TlSbVO4 (P4322)

The starting structure is that of LiFeSbO4 (P4322), with Fe replaced by V, and Li replaced by Tl.

Method
VASP relaxed the atoms and the lattice in PBE+U, with PBE PAW potentials (O, V_pv, Sb, Tl_d), a 520 eV cutoff, Gaussian smearing of 0.05 eV, U = 3.25 eV on V d and 3×3×2 k-points along the computed cell's own vectors. r2SCAN was run once at that geometry, with no U, from the same starting spins. The spins are collinear and spin–orbit coupling is left out, so no moment has an orbital part. An atom's moment is the part within a sphere round it, so the atoms' moments needn't add up to the cell's.

Computing times, on virtual CPUs of a shared Intel Xeon server
Method | k-points | Work | Runs | Total CPU time
PBE+U (VASP) | 3×3×2 | 1 cell of 28 atoms, relaxed | 6 | 2.4 h
r2SCAN (VASP) | 3×3×2 | 1 cell of 28 atoms, fixed geometry | 1 | 40 min
A total includes any relaxation, mostly from another method's geometry, and further runs for band edges, spin states, other properties or references, whose cells and meshes can differ.

A machine-learned potential finds that the relaxed structure, once disturbed, distorts and gains about 93 meV per atom or more. In a metal, r2SCAN tends to overstate moments. The PBE+U formation energy is against the pure elements, each relaxed by the same method but with no U on V. It includes the fitted corrections of Wang et al. (2021) that the Materials Project uses: −0.687 eV for each O and −1.700 eV for each V. In a test on known compounds, such values lay typically 0.05 eV per atom from measured enthalpies, and over 0.18 in one case of ten. It doesn't show whether the crystal is stable against other compounds.

Structure
The crystal is tetragonal (P4322). Its 28-atom cell in fractional coordinates:
a, b, c = 6.868, 6.868, 9.706 Å; α, β, γ = 90°, 90°, 90°
O 0.7947 0.475 0.4495
O 0.2053 0.475 0.5505
O 0.475 0.7947 0.8005
O 0.525 0.7947 0.1995
O 0.475 0.2053 0.6995
O 0.525 0.2053 0.3005
O 0.7947 0.525 0.0505
O 0.2053 0.525 0.9495
O 0.0629 0.787 0.7479
O 0.9372 0.787 0.2521
O 0.787 0.0629 0.5021
O 0.213 0.0629 0.4979
O 0.787 0.9372 0.9979
O 0.213 0.9372 0.0021
O 0.9372 0.213 0.2479
O 0.0629 0.213 0.7521
V 0.7632 0.2368 0.375
V 0.2368 0.2368 0.625
V 0.7632 0.7632 0.125
V 0.2368 0.7632 0.875
Sb 0 0.7052 0.5
Sb 0.7052 0 0.75
Sb 0.2948 0 0.25
Sb 0 0.2948 0
Tl 0.7537 0.5 0.75
Tl 0.2463 0.5 0.25
Tl 0.5 0.7537 0.5
Tl 0.5 0.2463 0

Spin moments in μB, in the same order of atoms:
PBE+U: 0.00 0.00 0.00 0.00 0.00 0.00 0.00 0.00 0.00 0.00 0.00 0.00 0.00 0.00 0.00 0.00 0.00 0.00 0.00 0.00 0.00 0.00 0.00 0.00 0.00 0.00 0.00 0.00
r2SCAN: 0.00 0.00 0.00 0.00 0.00 0.00 0.00 0.00 0.00 0.00 0.00 0.00 0.00 0.00 0.00 0.00 0.00 0.00 0.00 0.00 0.00 0.00 0.00 0.00 0.00 0.00 0.00 0.00

Results
Property | Method and value
Net spin moment of the 28-atom cell | PBE+U gives 0.00 μB, r2SCAN gives 0.00 μB
Formation energy | PBE+U gives −1.680 eV/atom
Volume | PBE+U gives 16.35 Å³ per atom

In PBE+U the state given has no atom with a moment of 0.1 μB or more, and no gap or one of under 0.1 eV. Its spins started with sizes of 3 μB on V. The crystal was first relaxed from a start with parallel spins, and two other patterns of signs were then tried at that geometry. Both ended with much the same moments as the first. An order that wasn't tried may lie lower. The relaxation kept the symmetry of the atoms and their starting spins. Any distortions of under 0.02 Å were then averaged out.